Magnetic moments of Sr2CoSe3O9 (P-1)

The starting structure is Materials Project mp-17540.

Method
VASP relaxed the atoms and the lattice in PBE+U, with PBE PAW potentials (O, Co, Se, Sr_sv), a 520 eV cutoff, Gaussian smearing of 0.05 eV, U = 3.32 eV on Co d and 3×3×3 k-points along the computed cell's own vectors. r2SCAN was run once at that geometry, with no U, from the same starting spins. The spins are collinear and spin–orbit coupling is left out, so no moment has an orbital part. An atom's moment is the part within a sphere round it, so the atoms' moments needn't add up to the cell's. In a test, such moments on V to Ni lay typically 0.2 to 0.4 μB from measured ordered moments. In a test, a search of spin orders like the one below ended with antiparallel spins for three in four known antiferromagnets, and with parallel ones for seven in eight ferromagnets.

Computing times, on virtual CPUs of a shared Intel Xeon server
Method | k-points | Work | Runs | Total CPU time
PBE+U (VASP) | 3×3×3 | 1 cell of 30 atoms, relaxed | 6 | 21 h
r2SCAN (VASP) | 3×3×3 | 1 cell of 30 atoms, fixed geometry | 1 | 4.6 h
A total includes any relaxation, mostly from another method's geometry, and further runs for band edges, spin states, other properties or references, whose cells and meshes can differ.

The PBE+U formation energy is against the pure elements, each relaxed by the same method but with no U on Co. It includes the fitted corrections of Wang et al. (2021) that the Materials Project uses: −0.687 eV for each O and −1.638 eV for each Co. In a test on known compounds, such values lay typically 0.05 eV per atom from measured enthalpies, and over 0.18 in one case of ten. It doesn't show whether the crystal is stable against other compounds.

Results
Net spin moment of the 30-atom cell: PBE+U gives 0.00 μB, r2SCAN gives 0.00 μB
Formation energy: PBE+U gives −1.998 eV/atom
Volume: PBE+U gives 15.89 Å³ per atom

In PBE+U the state given has antiparallel spins that cancel, and a gap at the computed k-points. Its spins started with sizes of 4 μB on Co. The crystal was first relaxed from a start with parallel spins, and one other pattern of signs was then tried at that geometry. That lay 1 meV per atom of Co below the first state, so it was relaxed in its turn and is the one given. The first had parallel spins, with a net moment of 6.00 μB for this cell. So small a difference leaves the true order open. The relaxation kept the symmetry of the atoms and their starting spins. Any distortions of under 0.02 Å were then averaged out.

Structure
The crystal is triclinic (P-1). Its 30-atom cell in fractional coordinates:
a, b, c = 7.483, 7.778, 8.862 Å; α, β, γ = 103.49°, 105.45°, 95.44°
O 0.175 0.6335 0.3828
O 0.825 0.3665 0.6172
O 0.2244 0.4086 0.587
O 0.7756 0.5914 0.413
O 0.4751 0.6985 0.6463
O 0.5249 0.3015 0.3537
O 0.0611 0.8199 0.1472
O 0.9389 0.1801 0.8528
O 0.1615 0.578 0.9308
O 0.8385 0.422 0.0692
O 0.8707 0.7508 0.8294
O 0.1293 0.2492 0.1706
O 0.4877 0.8752 0.318
O 0.5123 0.1248 0.682
O 0.8531 0.9416 0.3544
O 0.3656 0.3054 0.9015
O 0.6344 0.6946 0.0985
O 0.1469 0.0584 0.6456
Co 0.0939 0.3379 0.7531
Co 0.9061 0.6621 0.2469
Se 0.2352 0.6349 0.5857
Se 0.9058 0.2116 0.0421
Se 0.3615 0.0867 0.7928
Se 0.6385 0.9133 0.2072
Se 0.0942 0.7884 0.9579
Se 0.7648 0.3651 0.4143
Sr 0.6286 0.4842 0.8075
Sr 0.3714 0.5158 0.1925
Sr 0.7501 0.9078 0.6115
Sr 0.2499 0.0922 0.3885

Spin moments in μB, in the same order of atoms:
PBE+U: −0.02 0.02 0.03 −0.03 0.00 0.00 −0.02 0.02 0.03 −0.03 0.00 0.00 0.00 0.00 −0.02 0.03 −0.03 0.02 2.73 −2.73 0.00 0.00 0.00 0.00 0.00 0.00 0.00 0.00 0.00 0.00
r2SCAN: −0.02 0.02 0.04 −0.04 0.00 0.00 −0.02 0.02 0.04 −0.04 0.00 0.00 0.00 0.00 −0.03 0.03 −0.03 0.03 2.69 −2.69 0.00 0.00 0.00 0.00 0.00 0.00 0.00 0.00 0.00 0.00